Relaxed structures: Mg4CdZnO6

In Mg4CdZnO6, every Zn atom was replaced by Co or Sn. Each began in the structure of Mg4CdZnO6, and the atoms and the lattice relaxed within its symmetry.

Mg4CdSnO6 (P-3m1), held on the lattice of Mg4CdZnO6, relaxed in PBEsol (VASP):
{"group": "P-3m1", "cell": {"a": 3.039, "c": 15.024}, "sites": [["Cd", "1b", 0, 0, 0.5], ["Mg", "2d", "1/3", "2/3", 0.333], ["Mg", "2d", "1/3", "2/3", 0.8174], ["O", "2c", 0, 0, 0.2578], ["O", "2d", "1/3", "2/3", 0.1118], ["O", "2d", "1/3", "2/3", 0.5956], ["Sn", "1a", 0, 0, 0]]}
